Relaxed structures: TiPtGe

In TiPtGe, every Ti atom was replaced by Zr or Hf. Each began in the structure of TiPtGe, and the atoms and the lattice relaxed within its symmetry.

HfPtGe (F-43m), held on the lattice of TiPtGe, relaxed in PBEsol (Quantum ESPRESSO):
{"group": "F-43m", "cell": {"a": 5.915}, "sites": [["Ge", "4b", 0, 0, 0.5], ["Hf", "4a", 0, 0, 0], ["Pt", "4c", 0.25, 0.25, 0.25]]}
